Relaxed structures from a DFT study of Rh on Ga's site in GaAs (F-43m)

They can include metastable forms and reference structures, such as a clean host or a free molecule. Learned potentials proposed many of the starting structures, and made any amorphous part.

A periodic cell (As27Ga26Rh, charge +2), relaxed in HSE06:
54
Lattice="-8.502 0 8.502 0 8.502 8.502 -8.502 8.502 0" pbc="T T T"
Ga -5.645 5.661 0.049
Ga -2.831 2.838 0.068
Ga -0.064 2.842 2.833
Ga -5.668 2.859 2.836
Ga -2.846 5.677 2.846
Ga -5.671 8.492 2.829
Ga -2.863 0.072 2.861
Ga -8.46 5.662 2.857
As -4.251 4.258 4.252
As -7.083 7.101 4.258
As -9.915 9.918 4.277
Ga -5.639 0.072 5.639
Ga -0.048 5.664 5.644
Ga -8.442 2.835 5.674
Ga -2.834 2.858 5.664
Ga -11.318 5.664 5.685
Ga -5.66 5.678 5.654
Ga -8.498 8.501 5.685
Ga -2.828 8.493 5.675
Ga -5.675 11.325 5.676
As -7.086 4.278 7.084
As -9.918 7.09 7.087
As -4.264 7.102 7.08
As -12.724 9.92 7.085
As -7.088 9.924 7.088
As -9.912 12.749 7.091
Ga -5.667 2.843 8.432
Ga -2.858 5.664 8.448
Ga -8.501 5.689 8.501
Ga -11.319 8.503 8.505
Ga -5.685 8.503 8.499
Ga -8.501 11.331 8.502
Rh -8.492 16.905 8.51
As -15.67 9.865 9.833
As -9.917 4.279 9.919
As -12.741 7.1 9.922
As -7.087 7.09 9.918
As -9.915 9.924 9.916
As -4.278 9.92 9.919
As -12.762 12.734 9.928
As -7.091 12.751 9.914
As -9.922 15.611 9.917
Ga -5.684 5.668 11.319
Ga -8.506 8.504 11.319
Ga -11.327 11.324 11.331
As -9.922 7.102 12.743
As -7.087 9.92 12.729
As -15.579 12.736 12.745
As -12.752 9.933 12.755
As -9.923 12.733 12.765
As -12.75 15.557 12.755
As -12.739 12.733 15.582
As -15.585 15.609 15.587
As -9.827 9.85 15.685

A periodic cell (As27Ga26Rh), relaxed in HSE06:
54
Lattice="-8.502 0 8.502 0 8.502 8.502 -8.502 8.502 0" pbc="T T T"
Ga -2.806 0.052 2.804
Ga -2.806 5.599 2.81
Ga -8.503 5.736 2.806
Ga -8.455 11.275 2.833
Ga -5.561 8.447 2.943
As -4.25 4.229 4.252
As -7.067 7.061 4.287
As -9.903 9.918 4.272
Ga -2.926 8.457 5.575
Ga -5.699 0.052 5.694
Ga -5.692 5.599 5.695
Ga -8.492 8.488 5.686
Ga -11.324 11.344 5.682
As -7.106 4.165 7.102
As -9.908 7.062 7.096
As -4.283 7.064 7.068
As -12.734 9.916 7.102
As -7.088 9.933 7.091
As -9.915 12.784 7.085
Ga -2.829 11.277 8.448
Rh -8.498 0.262 8.508
Ga -8.502 5.617 8.502
Ga -14.203 5.738 8.506
Ga -2.798 5.739 8.494
Ga -11.319 8.487 8.512
Ga -5.684 8.489 8.493
Ga -14.181 11.271 8.546
Ga -8.5 11.363 8.503
As -9.794 15.732 9.804
As -9.899 4.165 9.901
As -12.717 7.061 9.938
As -7.095 7.064 9.908
As -9.914 9.933 9.914
As -4.269 9.921 9.901
As -12.744 12.775 9.906
As -7.087 12.788 9.919
As -15.486 9.725 10.032
Ga -5.664 5.675 11.339
Ga -8.511 8.489 11.319
Ga -5.682 11.346 11.321
Ga -11.327 11.361 11.326
As -9.935 7.065 12.72
As -7.102 9.922 12.732
As -9.913 12.782 12.738
As -12.748 9.971 12.758
As -15.595 12.777 12.766
As -12.753 15.618 12.752
Ga -8.505 5.739 14.202
Ga -8.558 11.283 14.165
Ga -14.177 11.362 14.181
Ga -11.343 14.177 14.165
As -10.013 9.754 15.48
As -12.764 12.78 15.598
As -15.705 15.734 15.71

A periodic cell (As27Ga26Rh, charge -1, net moment 1 μB), relaxed in HSE06:
54
Lattice="-8.502 0 8.502 0 8.502 8.502 -8.502 8.502 0" pbc="T T T"
Ga -11.263 8.508 2.768
Ga -5.633 8.509 2.876
As -9.9 9.921 4.245
As -4.25 4.236 4.251
As -7.072 7.069 4.259
Ga -5.741 0.005 5.734
Ga -5.679 5.64 5.689
Ga -8.494 8.492 5.667
Ga -11.338 11.318 5.671
As -7.093 4.203 7.094
As -9.916 7.077 7.091
As -4.246 7.073 7.077
As -12.768 9.919 7.104
As -7.077 9.924 7.083
As -9.924 12.749 7.078
Rh -8.51 0.161 8.498
Ga -8.502 5.638 8.502
Ga -11.344 8.492 8.51
Ga -5.659 8.493 8.496
Ga -8.5 11.342 8.503
Ga -11.292 14.205 8.511
Ga -14.193 11.304 8.565
As -9.767 15.64 9.799
As -9.91 4.203 9.911
As -12.755 7.071 9.93
As -7.086 7.077 9.914
As -9.925 9.924 9.923
As -4.233 9.92 9.901
As -12.745 12.777 9.911
As -7.077 12.751 9.928
As -15.55 9.821 9.978
Ga -11.321 5.641 11.317
Ga -8.508 8.493 11.338
Ga -16.944 11.313 11.327
Ga -5.666 11.317 11.332
Ga -11.344 11.354 11.342
Ga -14.155 14.182 11.346
Ga -8.508 14.194 11.314
As -9.928 7.071 12.748
As -9.921 12.78 12.744
As -12.751 9.934 12.755
As -7.103 9.922 12.761
As -15.586 12.778 12.761
As -12.752 15.64 12.754
Ga -11.366 8.511 14.132
Ga -8.565 11.32 14.172
Ga -14.16 11.354 14.165
Ga -16.997 14.199 14.198
Ga -11.35 14.181 14.16
As -9.966 9.851 15.519
As -12.762 12.78 15.593
As -15.728 15.641 15.72
Ga -11.32 11.312 16.936
Ga -14.208 14.202 16.994

A periodic cell (As27Ga26Rh, charge -2, net moment 2 μB), relaxed in HSE06:
54
Lattice="-8.502 0 8.502 0 8.502 8.502 -8.502 8.502 0" pbc="T T T"
As -7.081 7.064 4.247
As -9.917 9.915 4.246
As -4.251 4.244 4.251
Ga -5.69 5.642 5.691
Ga -8.496 8.492 5.661
Ga -11.322 11.337 5.682
As -7.091 4.185 7.093
As -9.915 7.068 7.089
As -4.246 7.064 7.084
As -12.758 9.917 7.087
As -7.085 9.927 7.087
As -9.918 12.79 7.086
Rh -8.507 0.213 8.499
Ga -8.502 5.621 8.502
Ga -11.344 8.492 8.508
Ga -5.66 8.493 8.498
Ga -8.5 11.368 8.504
Ga -14.182 11.283 8.572
Ga -11.283 14.231 8.561
As -9.821 15.704 9.831
As -9.91 4.184 9.913
As -12.756 7.064 9.923
As -7.088 7.068 9.916
As -9.917 9.927 9.918
As -4.243 9.916 9.918
As -12.743 12.766 9.903
As -7.083 12.794 9.92
As -15.536 9.834 9.976
Ga -11.312 5.641 11.314
Ga -8.506 8.493 11.343
Ga -16.935 11.284 11.328
Ga -5.683 11.337 11.32
Ga -11.344 11.352 11.347
Ga -14.16 14.154 11.345
Ga -8.562 14.228 11.29
Ga -11.3 16.966 11.301
Ga -14.138 8.508 11.368
As -9.905 12.767 12.745
As -9.919 7.064 12.758
As -12.75 9.922 12.756
As -7.084 9.916 12.759
As -15.601 12.767 12.763
As -12.753 15.601 12.753
Ga -11.363 8.507 14.142
Ga -8.571 11.289 14.175
Ga -14.159 11.352 14.162
Ga -16.944 14.229 14.221
Ga -11.347 14.153 14.161
Ga -14.206 16.966 14.206
As -9.975 9.854 15.524
As -12.762 12.767 15.603
As -15.679 15.705 15.683
Ga -11.327 11.288 16.933
Ga -14.218 14.23 16.944

A periodic cell (As27Ga26Rh, charge +1, net moment 1 μB), relaxed in HSE06:
54
Lattice="-8.502 0 8.502 0 8.502 8.502 -8.502 8.502 0" pbc="T T T"
Ga -5.656 5.69 0.038
Ga -2.846 0.07 2.845
Ga -5.669 2.854 2.83
Ga -2.823 5.641 2.83
Ga -8.47 5.69 2.845
Ga -8.517 11.322 2.837
Ga -5.628 8.484 2.87
As -4.252 4.252 4.251
As -7.068 7.089 4.274
As -9.91 9.921 4.278
Ga -2.864 8.496 5.635
Ga -5.655 0.072 5.654
Ga -2.828 2.86 5.667
Ga -5.672 5.645 5.675
Ga -11.323 5.671 5.678
Ga -0.035 5.695 5.659
Ga -8.493 8.497 5.684
Ga -5.672 11.336 5.675
As -7.098 4.226 7.09
As -9.91 7.084 7.092
As -4.272 7.096 7.069
As -12.72 9.923 7.089
As -7.086 9.928 7.088
As -9.911 12.762 7.09
Rh -8.495 0.013 8.506
Ga -5.665 2.816 8.477
Ga -8.5 5.66 8.499
Ga -2.839 5.697 8.46
Ga -11.317 8.499 8.508
Ga -5.684 8.499 8.496
Ga -8.499 11.342 8.503
Ga -2.836 11.321 8.507
As -9.906 4.228 9.904
As -12.722 7.088 9.935
As -7.093 7.084 9.911
As -15.584 9.816 9.924
As -9.914 9.928 9.915
As -4.273 9.923 9.907
As -12.747 12.754 9.923
As -7.087 12.764 9.917
As -9.88 15.64 9.892
Ga -5.677 5.673 11.322
Ga -8.506 8.501 11.319
Ga -11.327 11.336 11.329
As -9.931 7.095 12.73
As -7.093 9.927 12.729
As -9.924 12.76 12.745
As -12.752 9.944 12.751
As -15.577 12.758 12.757
As -12.752 15.574 12.754
Ga -8.501 11.32 14.163
As -9.916 9.828 15.585
As -12.757 12.76 15.58
As -15.61 15.638 15.624

A periodic cell (As27Ga26Rh, charge -4), relaxed in HSE06:
54
Lattice="-8.502 0 8.502 0 8.502 8.502 -8.502 8.502 0" pbc="T T T"
Rh -0.011 0.004 0.009
As -4.248 4.269 4.248
As -7.089 7.088 4.213
As -9.93 9.924 4.234
Ga -8.499 8.499 5.646
Ga -5.686 5.692 5.686
Ga -11.312 11.356 5.693
As -7.077 4.197 7.077
As -9.918 7.066 7.083
As -4.212 7.085 7.092
As -12.771 9.926 7.076
As -7.077 9.933 7.079
As -9.912 12.827 7.093
Ga -8.502 5.611 8.501
Ga -11.357 8.499 8.502
Ga -5.644 8.5 8.5
Ga -8.501 11.381 8.501
Ga -14.21 11.27 8.598
Ga -11.279 14.235 8.614
As -15.671 9.817 9.835
As -9.922 4.195 9.928
As -12.79 7.087 9.91
As -7.085 7.069 9.917
As -9.923 9.934 9.924
As -4.226 9.924 9.928
As -12.76 12.749 9.899
As -7.09 12.828 9.909
As -9.863 15.72 9.873
Ga -11.314 5.694 11.313
Ga -14.218 8.596 11.283
Ga -16.907 11.264 11.298
Ga -5.69 11.356 11.305
Ga -14.172 14.116 11.339
Ga -8.607 14.237 11.28
Ga -11.333 16.922 11.337
Ga -8.504 8.499 11.357
Ga -11.367 11.353 11.372
As -15.611 12.749 12.749
As -9.91 7.086 12.791
As -12.751 9.886 12.754
As -7.072 9.926 12.768
As -9.893 12.746 12.758
As -12.76 15.535 12.756
Ga -14.134 11.353 14.137
Ga -11.284 8.596 14.221
Ga -8.598 11.266 14.207
Ga -11.339 14.11 14.167
Ga -16.893 14.239 14.232
Ga -14.182 16.926 14.179
As -12.746 12.744 15.616
As -9.829 9.817 15.67
As -15.652 15.732 15.653
Ga -11.287 11.267 16.906
Ga -14.229 14.241 16.89

A periodic cell (As27Ga26Rh, charge -3, net moment 1 μB), relaxed in HSE06:
54
Lattice="-8.502 0 8.502 0 8.502 8.502 -8.502 8.502 0" pbc="T T T"
As -4.249 4.253 4.248
As -7.085 7.072 4.214
As -9.913 9.921 4.223
Ga -8.494 8.494 5.639
Ga -5.679 5.681 5.681
Ga -11.332 11.319 5.674
As -7.08 4.215 7.082
As -9.917 7.079 7.082
As -4.209 7.073 7.085
As -12.785 9.918 7.087
As -7.074 9.917 7.078
As -9.923 12.769 7.077
Rh -8.481 0.093 8.492
Ga -8.499 5.637 8.5
Ga -11.362 8.493 8.504
Ga -5.635 8.494 8.495
Ga -8.499 11.352 8.499
Ga -14.2 11.306 8.585
Ga -11.275 14.203 8.574
As -9.793 15.659 9.804
As -9.915 4.214 9.919
As -12.79 7.073 9.913
As -7.079 7.081 9.917
As -15.615 9.873 9.9
As -9.922 9.916 9.922
As -4.213 9.918 9.914
As -12.746 12.761 9.91
As -7.077 12.772 9.921
Ga -11.321 5.679 11.315
Ga -14.2 8.565 11.305
Ga -16.919 11.309 11.311
Ga -5.671 11.32 11.323
Ga -14.15 14.155 11.345
Ga -8.573 14.2 11.281
Ga -11.266 16.935 11.272
Ga -8.504 8.493 11.359
Ga -11.356 11.342 11.361
As -15.582 12.759 12.749
As -12.745 15.609 12.749
As -9.913 7.07 12.783
As -12.746 9.889 12.752
As -7.083 9.919 12.778
As -9.906 12.755 12.752
Ga -14.138 11.34 14.144
Ga -11.297 8.567 14.198
Ga -8.58 11.302 14.198
Ga -11.344 14.148 14.154
Ga -16.931 14.19 14.211
Ga -14.229 16.931 14.225
As -9.88 9.863 15.614
As -12.744 12.754 15.593
As -15.695 15.638 15.685
Ga -11.296 11.301 16.916
Ga -14.217 14.195 16.925

A periodic cell (As27Ga26Rh, net moment 2 μB), relaxed in HSE06:
54
Lattice="-8.502 0 8.502 0 8.502 8.502 -8.502 8.502 0" pbc="T T T"
Ga -5.668 5.661 0.018
Ga -2.793 0.024 2.795
Ga -5.661 2.824 2.84
Ga -8.485 5.658 2.84
As -7.076 7.093 4.243
As -9.906 9.924 4.245
As -4.252 4.251 4.25
Ga -5.71 0.023 5.706
Ga -8.516 2.837 5.685
Ga -2.844 2.823 5.66
Ga -11.336 5.677 5.67
Ga -5.667 5.677 5.666
Ga -0.022 5.658 5.66
Ga -8.497 8.5 5.664
As -7.084 4.257 7.083
As -9.917 7.092 7.088
As -4.241 7.095 7.075
As -12.763 9.922 7.098
As -7.079 9.92 7.081
As -9.925 12.733 7.078
Ga -11.314 2.834 8.49
Ga -5.685 2.841 8.511
Ga -8.502 5.67 8.502
Ga -2.834 5.663 8.478
Ga -11.343 8.499 8.507
Ga -5.662 8.5 8.497
Ga -8.502 11.328 8.502
Rh -8.492 16.977 8.51
As -9.921 4.258 9.921
As -12.764 7.095 9.928
As -7.085 7.092 9.918
As -15.62 9.895 9.895
As -9.924 9.919 9.924
As -4.241 9.923 9.907
As -7.08 12.736 9.925
As -12.755 12.758 9.923
As -9.855 15.558 9.861
Ga -8.492 2.845 11.324
Ga -11.34 5.677 11.335
Ga -5.666 5.68 11.336
Ga -14.182 8.539 11.327
Ga -8.507 8.5 11.34
Ga -11.34 11.338 11.343
As -9.929 7.094 12.76
As -12.749 9.92 12.756
As -7.098 9.924 12.76
As -15.579 12.758 12.75
As -9.922 12.757 12.76
As -12.751 15.611 12.755
Ga -11.318 8.54 14.185
Ga -14.162 11.338 14.166
As -9.875 9.884 15.623
As -12.746 12.756 15.587
As -15.652 15.556 15.643

A periodic cell (As27Ga26Rh, charge -2), relaxed in HSE06:
54
Lattice="-8.502 0 8.502 0 8.502 8.502 -8.502 8.502 0" pbc="T T T"
As -7.078 7.077 4.229
As -9.897 9.926 4.222
As -4.253 4.245 4.25
Ga -8.494 8.496 5.648
Ga -5.671 5.678 5.681
Ga -11.355 11.293 5.66
Ga -8.491 14.16 5.688
As -7.084 4.237 7.087
As -9.923 7.092 7.085
As -4.211 7.081 7.08
As -12.8 9.921 7.108
As -7.07 9.916 7.077
As -9.936 12.72 7.066
Rh -8.491 0.062 8.51
Ga -8.502 5.66 8.502
Ga -11.367 8.495 8.509
Ga -5.637 8.495 8.494
Ga -8.503 11.329 8.502
Ga -11.284 14.177 8.523
Ga -5.721 14.178 8.473
Ga -14.206 11.335 8.583
As -9.743 15.578 9.782
As -9.919 4.238 9.918
As -12.796 7.081 9.922
As -7.08 7.093 9.92
As -15.618 9.89 9.925
As -9.933 9.916 9.928
As -4.205 9.921 9.897
As -7.07 12.725 9.934
As -12.745 12.78 9.921
Ga -11.227 16.974 11.239
Ga -11.337 5.678 11.319
Ga -14.2 8.566 11.32
Ga -5.655 11.296 11.34
Ga -16.932 11.351 11.322
Ga -8.519 14.162 11.313
Ga -8.51 8.496 11.356
Ga -11.358 11.345 11.358
Ga -14.145 14.19 11.353
As -9.928 7.077 12.772
As -12.749 9.902 12.756
As -7.105 9.926 12.783
As -15.57 12.78 12.757
As -9.929 12.775 12.755
As -12.749 15.662 12.755
Ga -11.302 8.568 14.19
Ga -14.143 11.345 14.152
Ga -8.576 11.341 14.192
Ga -11.358 14.184 14.155
Ga -14.279 16.972 14.266
As -9.879 9.878 15.597
As -12.754 12.776 15.59
As -15.765 15.575 15.719
Ga -11.295 11.329 16.922

A periodic cell (As27Ga26Rh, charge +2), relaxed in DD-RSH-CAM:
54
Lattice="-8.502 0 8.502 0 8.502 8.502 -8.502 8.502 0" pbc="T T T"
Ga -5.647 5.665 0.046
Ga -2.824 2.832 0.064
Ga -0.061 2.837 2.827
Ga -5.67 2.859 2.835
Ga -2.846 5.679 2.846
Ga -5.678 8.499 2.822
Ga -2.863 0.074 2.861
Ga -8.463 5.666 2.854
As -4.251 4.258 4.252
As -7.082 7.103 4.255
As -9.913 9.919 4.277
Ga -5.64 0.074 5.639
Ga -0.046 5.668 5.647
Ga -8.446 2.829 5.681
Ga -2.832 2.858 5.666
Ga -11.317 5.663 5.686
Ga -5.66 5.68 5.654
Ga -8.497 8.501 5.685
Ga -2.82 8.501 5.682
Ga -5.674 11.325 5.676
As -7.087 4.278 7.083
As -9.917 7.09 7.088
As -4.261 7.104 7.079
As -12.724 9.92 7.088
As -7.087 9.924 7.088
As -9.911 12.751 7.093
Ga -5.674 2.838 8.435
Ga -8.501 5.688 8.501
Ga -2.856 5.668 8.45
Ga -11.32 8.502 8.507
Ga -5.685 8.503 8.498
Ga -8.501 11.331 8.503
Rh -8.491 16.892 8.511
As -15.685 9.855 9.818
As -9.917 4.279 9.919
As -12.743 7.102 9.923
As -7.087 7.09 9.917
As -9.916 9.925 9.916
As -4.279 9.921 9.916
As -12.762 12.733 9.925
As -7.093 12.754 9.913
As -9.92 15.62 9.914
Ga -5.685 5.667 11.319
Ga -8.507 8.503 11.319
Ga -11.327 11.324 11.332
As -9.923 7.104 12.746
As -7.089 9.921 12.728
As -15.581 12.735 12.744
As -12.752 9.929 12.755
As -9.921 12.731 12.766
As -12.75 15.555 12.755
As -12.739 12.732 15.584
As -15.587 15.619 15.589
As -9.811 9.838 15.701

A periodic cell (As27Ga26Rh), relaxed in DD-RSH-CAM:
54
Lattice="-8.502 0 8.502 0 8.502 8.502 -8.502 8.502 0" pbc="T T T"
Ga -2.81 0.058 2.808
Ga -2.8 5.584 2.805
Ga -8.497 5.744 2.801
Ga -8.448 11.274 2.84
Ga -5.555 8.442 2.948
As -4.25 4.229 4.252
As -7.06 7.059 4.295
As -9.903 9.919 4.277
Ga -2.931 8.453 5.57
Ga -5.695 0.058 5.69
Ga -5.697 5.584 5.702
Ga -11.341 5.679 5.665
Ga -8.49 8.487 5.686
Ga -11.326 11.345 5.679
Ga -5.679 11.361 5.682
As -7.114 4.151 7.109
As -9.906 7.065 7.098
As -4.291 7.062 7.062
As -12.729 9.918 7.102
As -7.089 9.931 7.091
As -9.915 12.778 7.086
Ga -2.835 11.276 8.441
Rh -8.495 0.262 8.51
Ga -8.502 5.618 8.502
Ga -14.206 5.744 8.512
Ga -2.796 5.744 8.487
Ga -11.319 8.486 8.513
Ga -5.684 8.488 8.492
Ga -8.5 11.359 8.504
Ga -14.174 11.269 8.552
As -9.799 15.744 9.803
As -9.891 4.151 9.894
As -12.709 7.058 9.945
As -7.097 7.066 9.907
As -9.913 9.931 9.914
As -4.273 9.922 9.899
As -12.737 12.784 9.909
As -7.087 12.783 9.92
As -15.485 9.721 10.033
Ga -5.665 5.679 11.338
Ga -8.512 8.489 11.319
Ga -5.679 11.346 11.323
Ga -11.324 11.361 11.322
As -9.941 7.063 12.713
As -7.103 9.924 12.728
As -9.916 12.791 12.73
As -12.748 9.979 12.757
As -15.592 12.787 12.773
As -12.754 15.614 12.753
Ga -8.512 5.744 14.205
Ga -8.566 11.28 14.159
As -10.011 9.745 15.483
As -12.772 12.789 15.595
As -15.703 15.745 15.706

A periodic cell (As27Ga26Rh, charge -1, net moment 1 μB), relaxed in DD-RSH-CAM:
54
Lattice="-8.502 0 8.502 0 8.502 8.502 -8.502 8.502 0" pbc="T T T"
Ga -11.258 8.504 2.764
Ga -5.632 8.508 2.877
As -9.9 9.922 4.243
As -4.25 4.237 4.251
As -7.071 7.068 4.26
Ga -5.68 5.638 5.69
Ga -8.494 8.492 5.666
Ga -11.339 11.316 5.671
As -7.093 4.2 7.095
As -9.915 7.078 7.092
As -4.246 7.071 7.078
As -12.771 9.919 7.104
As -7.077 9.924 7.083
As -9.925 12.748 7.077
Rh -8.511 0.165 8.497
Ga -8.502 5.637 8.502
Ga -11.345 8.492 8.51
Ga -5.658 8.493 8.496
Ga -8.5 11.343 8.503
Ga -11.29 14.207 8.512
Ga -14.194 11.303 8.569
As -9.762 15.64 9.794
As -9.908 4.199 9.911
As -12.755 7.07 9.93
As -7.087 7.078 9.914
As -9.924 9.924 9.922
As -4.231 9.92 9.901
As -12.744 12.78 9.91
As -7.076 12.75 9.929
As -15.55 9.82 9.978
Ga -11.32 5.638 11.315
Ga -8.508 8.493 11.338
Ga -16.94 11.312 11.326
Ga -5.665 11.315 11.333
Ga -11.343 11.355 11.342
Ga -14.155 14.184 11.347
Ga -8.508 14.196 11.312
As -9.928 7.069 12.747
As -9.92 12.783 12.744
As -12.75 9.936 12.755
As -7.102 9.922 12.763
As -15.587 12.781 12.762
As -12.752 15.645 12.754
Ga -11.367 8.509 14.131
Ga -5.746 8.504 14.241
Ga -8.567 11.32 14.173
Ga -14.161 11.355 14.166
Ga -16.996 14.2 14.2
Ga -11.351 14.183 14.16
As -9.967 9.851 15.518
As -12.762 12.783 15.595
As -15.733 15.641 15.726
Ga -11.318 11.312 16.934
Ga -14.21 14.204 16.994

A periodic cell (As27Ga26Rh, charge -2, net moment 2 μB), relaxed in DD-RSH-CAM:
54
Lattice="-8.502 0 8.502 0 8.502 8.502 -8.502 8.502 0" pbc="T T T"
Ga -5.633 8.503 2.869
As -7.083 7.062 4.248
As -9.92 9.915 4.245
As -4.251 4.245 4.251
Ga -2.864 8.502 5.637
Ga -5.691 5.64 5.691
Ga -8.496 8.492 5.66
Ga -11.322 11.338 5.682
As -7.09 4.182 7.094
As -9.915 7.069 7.09
As -4.247 7.061 7.086
As -12.76 9.916 7.084
As -7.086 9.927 7.088
As -9.918 12.792 7.085
Rh -8.509 0.231 8.497
Ga -8.502 5.619 8.502
Ga -11.345 8.492 8.507
Ga -5.659 8.493 8.498
Ga -8.5 11.369 8.504
Ga -14.181 11.283 8.572
Ga -11.282 14.231 8.565
As -9.819 15.704 9.828
As -9.909 4.182 9.913
As -12.755 7.061 9.922
As -7.089 7.068 9.915
As -9.917 9.927 9.918
As -4.242 9.916 9.921
As -12.743 12.766 9.901
As -7.083 12.796 9.92
As -15.529 9.839 9.982
Ga -11.312 5.64 11.314
Ga -8.506 8.493 11.344
Ga -16.934 11.284 11.329
Ga -5.683 11.337 11.32
Ga -11.343 11.352 11.346
Ga -14.16 14.155 11.345
Ga -8.566 14.229 11.288
Ga -11.298 16.959 11.299
As -9.903 12.767 12.745
As -9.917 7.061 12.757
As -12.75 9.923 12.756
As -7.081 9.915 12.761
As -15.603 12.767 12.763
As -12.753 15.601 12.753
Ga -8.57 11.289 14.173
Ga -14.16 11.352 14.163
Ga -16.94 14.23 14.223
Ga -11.346 14.153 14.161
Ga -14.207 16.959 14.209
As -9.984 9.861 15.516
As -12.762 12.767 15.605
As -15.681 15.705 15.686
Ga -11.329 11.288 16.934
Ga -14.22 14.231 16.941

A periodic cell (As27Ga26Rh, charge +1, net moment 1 μB), relaxed in DD-RSH-CAM:
54
Lattice="-8.502 0 8.502 0 8.502 8.502 -8.502 8.502 0" pbc="T T T"
Ga -5.658 5.694 0.037
Rh -8.492 8.498 0.006
Ga -2.847 0.073 2.845
Ga -5.67 2.855 2.829
Ga -2.821 5.641 2.829
Ga -8.471 5.694 2.843
Ga -8.512 11.318 2.832
Ga -5.631 8.488 2.868
As -4.251 4.251 4.251
As -7.067 7.09 4.274
As -9.907 9.923 4.278
Ga -5.655 0.075 5.653
Ga -2.828 2.86 5.668
Ga -5.674 5.644 5.676
Ga -11.323 5.67 5.678
Ga -8.492 8.497 5.684
Ga -5.673 11.338 5.675
As -7.099 4.223 7.09
As -9.91 7.083 7.092
As -4.272 7.097 7.067
As -12.72 9.925 7.091
As -7.086 9.928 7.088
As -9.91 12.764 7.091
Ga -5.67 2.813 8.482
Ga -8.5 5.658 8.499
Ga -2.837 5.701 8.46
Ga -11.317 8.498 8.509
Ga -5.684 8.498 8.495
Ga -8.499 11.342 8.503
Ga -2.83 11.316 8.5
As -9.906 4.225 9.903
As -12.722 7.089 9.937
As -7.093 7.083 9.911
As -15.591 9.806 9.916
As -9.914 9.928 9.915
As -4.273 9.926 9.904
As -12.746 12.755 9.92
As -7.088 12.765 9.916
As -9.882 15.647 9.893
Ga -5.677 5.672 11.322
Ga -8.506 8.5 11.32
Ga -11.326 11.337 11.328
As -9.933 7.096 12.73
As -7.096 9.929 12.729
As -9.921 12.761 12.744
As -12.752 9.946 12.751
As -15.58 12.759 12.758
As -12.752 15.574 12.754
Ga -11.363 8.502 14.14
Ga -8.536 5.699 14.163
Ga -8.508 11.315 14.169
As -9.905 9.814 15.596
As -12.758 12.761 15.583
As -15.609 15.645 15.622

A periodic cell (As27Ga26Rh, charge -4), relaxed in DD-RSH-CAM:
54
Lattice="-8.502 0 8.502 0 8.502 8.502 -8.502 8.502 0" pbc="T T T"
As -4.25 4.27 4.249
As -7.09 7.088 4.213
As -9.932 9.924 4.237
Ga -8.5 8.499 5.646
Ga -5.687 5.691 5.685
Ga -11.312 11.361 5.691
As -7.078 4.198 7.078
As -9.916 7.071 7.086
As -4.213 7.085 7.093
As -12.768 9.928 7.072
As -7.08 9.931 7.081
As -9.911 12.826 7.095
Ga -8.501 5.615 8.5
Ga -11.357 8.501 8.501
Ga -5.645 8.501 8.5
Rh -0.01 8.501 8.51
Ga -8.501 11.379 8.502
Ga -14.208 11.27 8.597
Ga -11.281 14.233 8.614
As -15.675 9.816 9.831
As -9.92 4.198 9.926
As -12.788 7.087 9.911
As -7.088 7.074 9.915
As -9.922 9.931 9.923
As -4.23 9.924 9.931
As -12.761 12.749 9.902
As -7.093 12.828 9.908
As -9.865 15.72 9.874
Ga -11.315 5.691 11.314
Ga -14.218 8.597 11.283
Ga -16.909 11.264 11.3
Ga -5.689 11.361 11.306
Ga -14.176 14.12 11.335
Ga -8.609 14.235 11.282
Ga -11.337 16.924 11.341
Ga -8.503 8.501 11.357
Ga -11.364 11.349 11.369
As -15.606 12.748 12.747
As -9.91 7.085 12.789
As -12.75 9.887 12.755
As -7.069 9.927 12.765
As -9.895 12.745 12.76
As -12.76 15.528 12.756
Ga -14.137 11.35 14.14
Ga -11.283 8.596 14.221
Ga -8.596 11.265 14.207
Ga -11.335 14.113 14.171
Ga -16.893 14.236 14.229
Ga -14.177 16.928 14.175
As -12.744 12.744 15.612
As -9.825 9.814 15.675
As -15.65 15.731 15.65
Ga -11.289 11.267 16.908
Ga -14.227 14.238 16.89

A periodic cell (As27Ga26Rh, charge -3, net moment 1 μB), relaxed in DD-RSH-CAM:
54
Lattice="-8.502 0 8.502 0 8.502 8.502 -8.502 8.502 0" pbc="T T T"
As -4.249 4.254 4.248
As -7.087 7.069 4.213
As -9.915 9.921 4.221
Ga -8.494 8.495 5.638
Ga -5.679 5.681 5.681
Ga -11.332 11.319 5.674
As -7.079 4.215 7.081
As -9.916 7.081 7.082
As -4.207 7.07 7.087
As -12.787 9.918 7.085
As -7.074 9.917 7.079
As -9.924 12.771 7.076
Rh -8.48 0.108 8.491
Ga -8.499 5.636 8.5
Ga -11.364 8.493 8.504
Ga -5.633 8.495 8.495
Ga -8.499 11.354 8.499
Ga -14.202 11.303 8.585
Ga -11.271 14.205 8.578
As -9.789 15.668 9.798
As -9.916 4.213 9.92
As -12.791 7.071 9.911
As -7.079 7.082 9.916
As -15.613 9.869 9.902
As -9.922 9.917 9.922
As -4.211 9.919 9.915
As -12.746 12.76 9.907
As -7.077 12.775 9.921
Ga -11.322 5.68 11.315
Ga -14.2 8.561 11.305
Ga -16.919 11.306 11.308
Ga -5.671 11.321 11.323
Ga -14.15 14.155 11.344
Ga -8.579 14.202 11.277
Ga -11.264 16.931 11.27
Ga -8.504 8.494 11.361
Ga -11.356 11.341 11.361
As -15.585 12.758 12.748
As -12.744 15.611 12.75
As -9.912 7.067 12.785
As -12.746 9.885 12.752
As -7.081 9.919 12.78
As -9.903 12.754 12.753
Ga -14.138 11.34 14.144
Ga -11.297 8.563 14.198
Ga -8.581 11.299 14.201
Ga -11.343 14.147 14.155
Ga -16.927 14.193 14.215
Ga -14.231 16.927 14.227
As -9.88 9.858 15.613
As -12.743 12.753 15.597
As -15.7 15.646 15.689
Ga -11.292 11.298 16.916
Ga -14.221 14.198 16.921
